Relaxed structures: Nb2WMo8

Films of Nb2WMo8 were cut with (001), (100) or (110) faces. Each has the bulk's composition, and bare surfaces. Indices refer to the conventional cell of the ordered crystal (C2/m). The in-plane lattice was held at the bulk's, and all atoms relaxed.

Nb2WMo8 (C2/m), relaxed in PBEsol:
{"group": "C2/m", "cell": {"a": 16.104, "b": 3.15, "c": 7.063, "beta": 105.26}, "sites": [["Mo", "4i", 0.0442, 0.5, 0.7257], ["Mo", "4i", 0.0889, 0, 0.4511], ["Mo", "4i", 0.1348, 0.5, 0.1771], ["Mo", "4i", 0.1802, 0, 0.9099], ["Nb", "4i", 0.226, 0.5, 0.6394], ["W", "2a", 0, 0, 0]]}

The (001) surface of Nb2WMo8 (C2/m), 13.6 Å film, relaxed in r2SCAN:
22
Lattice="3.1695 0 0 -1.5848 8.1131 0 0 0 25.9613" pbc="T T F"
Mo 1.585 5.725 6.68
Nb 1.585 2.48 7.184
Mo 0 7.388 7.674
Mo 0 4.378 8.334
Mo 0 1.241 8.89
W 1.585 6.254 9.582
Mo 1.585 3.16 10.175
Mo 1.585 0 10.77
Mo 0 5.017 11.438
Nb 0 1.894 12.017
Mo 1.585 6.839 12.648
Mo 1.585 3.769 13.314
Nb 1.585 0.601 13.945
Mo 0 5.591 14.524
Mo 0 2.495 15.191
Mo 1.585 7.447 15.786
W 1.585 4.353 16.379
Mo 1.585 1.254 17.071
Mo 0 6.23 17.628
Mo 0 3.219 18.287
Nb 0 0.015 18.777
Mo 1.585 4.883 19.281

The (001) surface of Nb2WMo8 (C2/m), 13.6 Å film, relaxed in PBEsol:
22
Lattice="3.1501 0 0 -1.575 8.0518 0 0 0 25.9613" pbc="T T F"
Mo 1.575 5.677 6.729
Nb 1.575 2.47 7.21
Mo 0 7.352 7.713
Mo 0 4.343 8.366
Mo 0 1.231 8.918
W 1.575 6.207 9.604
Mo 1.575 3.132 10.196
Mo 1.575 0.006 10.785
Mo 0 4.977 11.45
Nb 0 1.879 12.029
Mo 1.575 6.789 12.651
Mo 1.575 3.738 13.31
Nb 1.575 0.597 13.933
Mo 0 5.55 14.511
Mo 0 2.469 15.176
Mo 1.575 7.396 15.766
W 1.575 4.32 16.357
Mo 1.575 1.244 17.043
Mo 0 6.185 17.595
Mo 0 3.176 18.248
Nb 0 0.006 18.752
Mo 1.575 4.851 19.233

The (100) surface of Nb2WMo8 (C2/m), 7.8 Å film, relaxed in r2SCAN:
11
Lattice="3.1695 0 0 0 7.1136 0 0 0 20.0234" pbc="T T F"
Nb 0 5.781 6.63
Mo 1.585 0.703 7.295
Mo 0 2.752 7.932
Mo 1.585 4.964 8.575
Mo 0 7.101 9.345
W 1.585 2.134 10.012
Mo 0 4.281 10.679
Mo 1.585 6.418 11.448
Mo 0 1.517 12.091
Mo 1.585 3.566 12.729
Nb 0 5.602 13.394

The (100) surface of Nb2WMo8 (C2/m), 7.8 Å film, relaxed in PBEsol:
11
Lattice="3.1501 0 0 0 7.0627 0 0 0 20.0234" pbc="T T F"
Nb 0 5.732 6.656
Mo 1.575 0.698 7.309
Mo 0 2.737 7.942
Mo 1.575 4.924 8.586
Mo 0 7.047 9.348
W 1.575 2.119 10.012
Mo 0 4.253 10.675
Mo 1.575 6.377 11.438
Mo 0 1.502 12.081
Mo 1.575 3.541 12.714
Nb 0 5.569 13.367

The (110) surface of Nb2WMo8 (C2/m), 9.3 Å film, relaxed in r2SCAN:
33
Lattice="7.1136 -0.0005 0 -2.135 7.986 0 0 0 21.9887" pbc="T T F"
Mo -0.055 7.674 6.726
Mo 4.206 6.403 6.923
Nb 1.338 4.966 7.072
Mo 5.827 3.341 7.501
Mo 2.743 1.884 7.708
W -0.029 0.563 7.955
Mo 2.164 7.239 8.119
Mo -0.73 5.839 8.413
Nb 3.587 4.412 8.671
Mo 0.676 3.027 8.971
Mo 4.977 1.652 9.255
Mo 2.141 0.288 9.632
Mo 4.283 6.866 9.905
Nb 1.396 5.468 10.125
Mo 5.707 4.04 10.46
Mo 2.829 2.635 10.736
W 0 1.261 10.994
Mo 2.149 7.873 11.253
Mo -0.728 6.468 11.529
Nb 3.582 5.04 11.864
Mo 0.696 3.642 12.084
Mo 4.973 2.234 12.357
Mo 2.136 0.87 12.734
Mo 4.302 7.482 13.018
Nb 1.391 6.097 13.318
Mo 5.709 4.669 13.575
Mo 2.815 3.269 13.87
W 0.029 1.959 14.034
Mo 4.37 0.639 14.28
Mo -0.848 7.167 14.488
Nb 3.64 5.542 14.917
Mo 0.772 4.105 15.066
Mo 5.033 2.834 15.263

The (110) surface of Nb2WMo8 (C2/m), 9.3 Å film, relaxed in PBEsol:
33
Lattice="7.0627 0 0 -2.1191 7.926 0 0 0 21.9887" pbc="T T F"
Mo -0.036 7.616 6.759
Mo 4.194 6.329 6.961
Nb 1.34 4.903 7.098
Mo 5.762 3.325 7.526
Mo 2.742 1.888 7.72
W -0.017 0.571 7.968
Mo 2.149 7.186 8.145
Mo -0.721 5.793 8.44
Nb 3.558 4.375 8.689
Mo 0.676 3.005 8.987
Mo 4.939 1.634 9.271
Mo 2.125 0.279 9.637
Mo 4.251 6.81 9.907
Nb 1.39 5.423 10.129
Mo 5.663 4.008 10.46
Mo 2.81 2.616 10.731
W 0 1.252 10.994
Mo 2.133 7.813 11.258
Mo -0.72 6.422 11.529
Nb 3.553 5.007 11.86
Mo 0.692 3.62 12.081
Mo 4.937 2.225 12.352
Mo 2.124 0.87 12.717
Mo 4.267 7.425 13.002
Nb 1.385 6.055 13.3
Mo 5.665 4.637 13.549
Mo 2.794 3.244 13.844
W 0.017 1.933 14.021
Mo 4.32 0.616 14.268
Mo -0.818 7.105 14.463
Nb 3.603 5.527 14.891
Mo 0.75 4.1 15.028
Mo 4.979 2.814 15.229
